Relaxed structures: W5Mo7

One point defect at a time was put into W5Mo7: Mo vacancy (site 2 of 4); W vacancy (site 3 of 4); C interstitial. The perfect cell has 24 atoms. Its lattice was held, and the atoms relaxed.

W5Mo7 (P2/m), relaxed in r2SCAN+D3(BJ)-ATM:
{"group": "P2/m", "cell": {"a": 5.454, "b": 4.458, "c": 7.73, "beta": 90.16}, "sites": [["Mo", "1h", 0.5, 0.5, 0.5], ["Mo", "2m", 0.1665, 0, 0.3334], ["Mo", "2m", 0.333, 0, 0.6662], ["Mo", "2n", 0.3326, 0.5, 0.1671], ["W", "1a", 0, 0, 0], ["W", "1d", 0.5, 0, 0], ["W", "1f", 0, 0.5, 0.5], ["W", "2n", 0.168, 0.5, 0.8334]]}

A neutral Mo vacancy (site 2 of 4) in W5Mo7 (P2/m), 24-atom cell, relaxed in r2SCAN:
23
Lattice="-5.4648 4.4673 0.0046 5.4648 4.4673 -0.0046 0.0146 -4.4673 -7.7452" pbc="T T T"
W -2.724 0 -7.718
W 2.742 0 -7.746
W 0.015 4.467 -7.741
W -0.893 -2.251 -6.443
Mo -3.649 2.219 -6.439
Mo 1.816 2.248 -6.444
W -0.893 2.251 -6.443
Mo -1.832 0 -5.164
Mo 0.92 0 -5.164
Mo -1.772 4.467 -5.149
W -5.449 2.226 -3.874
Mo -2.737 2.21 -3.885
W 0.016 2.241 -3.878
Mo 2.728 2.258 -3.889
Mo -0.897 0 -2.583
Mo 1.826 0 -2.587
Mo -0.901 4.467 -2.6
Mo 1.818 4.467 -2.599
Mo -1.816 2.243 -1.293
W 0.919 2.232 -1.292
Mo -1.816 6.692 -1.293
W 0.919 6.703 -1.292
W -0.001 4.467 0

A neutral Mo vacancy (site 2 of 4) in W5Mo7 (P2/m), 24-atom cell, relaxed in PBEsol:
23
Lattice="-5.438 4.4393 0.0013 5.438 4.4393 -0.0013 0.01 -4.4393 -7.699" pbc="T T T"
W -2.718 0 -7.674
W 2.723 0 -7.698
W 0.01 4.439 -7.692
W -0.896 -2.235 -6.405
Mo -3.635 2.203 -6.401
W -0.896 2.235 -6.405
Mo 1.803 2.236 -6.403
Mo -1.829 0 -5.133
Mo 0.914 0 -5.131
Mo -1.769 4.439 -5.117
W -5.423 2.208 -3.856
Mo -2.722 2.198 -3.862
W 0.015 2.231 -3.857
Mo 2.716 2.241 -3.863
Mo -0.894 0 -2.57
Mo 1.819 0 -2.572
Mo -0.896 4.439 -2.585
Mo 1.81 4.439 -2.585
Mo -1.809 2.231 -1.288
W 0.914 2.218 -1.285
Mo -1.809 6.647 -1.288
W 0.914 6.66 -1.285
W -0.003 4.439 0

A neutral Mo vacancy (site 2 of 4) in W5Mo7 (P2/m), 24-atom cell, relaxed in r2SCAN+D3(BJ)-ATM:
23
Lattice="-5.4536 4.4577 0.0047 5.4536 4.4577 -0.0047 0.0148 -4.4577 -7.7296" pbc="T T T"
W -2.718 0 -7.702
W 2.737 0 -7.73
W 0.015 4.458 -7.724
W -0.891 -2.247 -6.43
Mo -3.641 2.213 -6.425
W -0.891 2.247 -6.43
Mo 1.812 2.245 -6.43
Mo -1.829 0 -5.153
Mo 0.919 0 -5.154
Mo -1.767 4.458 -5.138
W -5.437 2.22 -3.866
Mo -2.731 2.205 -3.877
W 0.017 2.238 -3.871
Mo 2.723 2.253 -3.882
Mo -0.895 0 -2.578
Mo 1.822 0 -2.582
Mo -0.899 4.458 -2.596
Mo 1.814 4.458 -2.595
Mo -1.812 2.238 -1.29
W 0.917 2.227 -1.289
Mo -1.812 6.678 -1.29
W 0.917 6.688 -1.289
W 0 4.458 0

A neutral W vacancy (site 3 of 4) in W5Mo7 (P2/m), 24-atom cell, relaxed in r2SCAN:
{"group": "C2/m", "cell": {"a": 10.93, "b": 8.935, "c": 9.467, "beta": 125.1}, "sites": [["Mo", "4i", 0.168, 0, 0.1676], ["Mo", "4i", 0.1689, 0.5, 0.1699], ["Mo", "4i", 0.2478, 0, 0.5005], ["Mo", "8j", 0.0829, 0.2479, 0.3356], ["Mo", "8j", 0.165, 0.2486, 0.6664], ["W", "2d", 0, 0.5, 0.5], ["W", "4e", 0.25, 0.25, 0], ["W", "4g", 0, 0.2511, 0], ["W", "4i", 0.0821, 0, 0.8324], ["W", "4i", 0.0828, 0.5, 0.8335]]}

A neutral W vacancy (site 3 of 4) in W5Mo7 (P2/m), 24-atom cell, relaxed in PBEsol:
{"group": "C2/m", "cell": {"a": 10.876, "b": 8.879, "c": 9.419, "beta": 125.18}, "sites": [["Mo", "4i", 0.168, 0, 0.1678], ["Mo", "4i", 0.1692, 0.5, 0.1701], ["Mo", "4i", 0.2477, 0, 0.5006], ["Mo", "8j", 0.0834, 0.2481, 0.3357], ["Mo", "8j", 0.1649, 0.2483, 0.666], ["W", "2d", 0, 0.5, 0.5], ["W", "4e", 0.25, 0.25, 0], ["W", "4g", 0, 0.2513, 0], ["W", "4i", 0.0818, 0, 0.8318], ["W", "4i", 0.0824, 0.5, 0.8333]]}

A neutral W vacancy (site 3 of 4) in W5Mo7 (P2/m), 24-atom cell, relaxed in r2SCAN+D3(BJ)-ATM:
{"group": "C2/m", "cell": {"a": 10.907, "b": 8.915, "c": 9.447, "beta": 125.1}, "sites": [["Mo", "4i", 0.168, 0, 0.1677], ["Mo", "4i", 0.169, 0.5, 0.17], ["Mo", "4i", 0.2477, 0, 0.5005], ["Mo", "8j", 0.0829, 0.2479, 0.3357], ["Mo", "8j", 0.165, 0.2484, 0.6663], ["W", "2d", 0, 0.5, 0.5], ["W", "4e", 0.25, 0.25, 0], ["W", "4g", 0, 0.2511, 0], ["W", "4i", 0.082, 0, 0.8322], ["W", "4i", 0.0828, 0.5, 0.8335]]}

A neutral C interstitial in W5Mo7 (P2/m), 24-atom cell, relaxed in r2SCAN:
25
Lattice="-5.4648 4.4673 0.0046 5.4648 4.4673 -0.0046 0.0146 -4.4673 -7.7452" pbc="T T T"
W -0.716 2.232 -6.759
W -0.909 -2.235 -6.473
Mo -3.6 2.232 -6.455
Mo 1.887 2.232 -6.472
Mo -1.827 0.045 -5.2
Mo 0.899 -0.004 -5.192
C -1.838 2.232 -5.177
Mo -1.827 4.419 -5.2
Mo 0.899 4.469 -5.192
W -0.058 2.232 -3.943
Mo 2.705 2.232 -3.916
W 5.377 2.232 -3.921
Mo -2.953 2.232 -3.61
Mo -0.941 0.006 -2.6
Mo 1.768 0.046 -2.611
Mo 1.768 4.419 -2.611
Mo -0.941 4.458 -2.6
Mo 3.614 2.232 -1.379
Mo -1.816 2.232 -1.278
W 0.902 2.232 -1.327
W 0.897 6.7 -1.315
W 0.024 0.051 -0.045
W 0.024 4.413 -0.045
W -2.73 4.472 -0.038
W 2.735 4.46 -0.043

A neutral C interstitial in W5Mo7 (P2/m), 24-atom cell, relaxed in PBEsol:
25
Lattice="-5.438 4.4393 0.0013 5.438 4.4393 -0.0013 0.01 -4.4393 -7.699" pbc="T T T"
W -0.71 2.218 -6.728
W -0.908 -2.221 -6.433
Mo -3.578 2.218 -6.412
Mo 1.881 2.218 -6.427
Mo 0.892 -0.004 -5.159
Mo -1.823 0.053 -5.168
Mo -1.823 4.383 -5.168
Mo 0.892 4.441 -5.159
C -1.836 2.218 -5.149
W -0.067 2.218 -3.924
Mo 2.69 2.218 -3.892
W 5.343 2.218 -3.897
Mo -2.946 2.218 -3.581
Mo -0.94 0.007 -2.585
Mo 1.755 0.051 -2.597
Mo -0.94 4.43 -2.585
Mo 1.755 4.385 -2.597
Mo 3.591 2.218 -1.373
Mo -1.805 2.218 -1.267
W 0.897 2.218 -1.322
W 0.892 6.658 -1.308
W 0.028 0.056 -0.043
W -2.715 4.445 -0.043
W 0.028 4.38 -0.043
W 2.723 4.431 -0.044

A neutral C interstitial in W5Mo7 (P2/m), 24-atom cell, relaxed in r2SCAN+D3(BJ)-ATM:
25
Lattice="-5.4536 4.4577 0.0047 5.4536 4.4577 -0.0047 0.0148 -4.4577 -7.7296" pbc="T T T"
W -0.714 2.227 -6.746
W -0.907 -2.23 -6.46
Mo 1.884 2.227 -6.458
Mo -3.593 2.227 -6.441
Mo -1.823 0.045 -5.189
Mo 0.897 -0.004 -5.181
C -1.835 2.227 -5.167
Mo -1.823 4.41 -5.189
Mo 0.897 4.459 -5.181
W -0.057 2.227 -3.935
Mo 2.7 2.227 -3.908
W 5.366 2.227 -3.914
Mo -2.948 2.227 -3.602
Mo -0.94 0.006 -2.595
Mo 1.764 0.046 -2.606
Mo -0.94 4.449 -2.595
Mo 1.764 4.409 -2.606
Mo 3.606 2.227 -1.377
Mo -1.812 2.227 -1.275
W 0.9 2.227 -1.325
W 0.895 6.685 -1.313
W 0.024 0.052 -0.045
W 0.024 4.403 -0.045
W 2.729 4.45 -0.043
W -2.724 4.463 -0.038
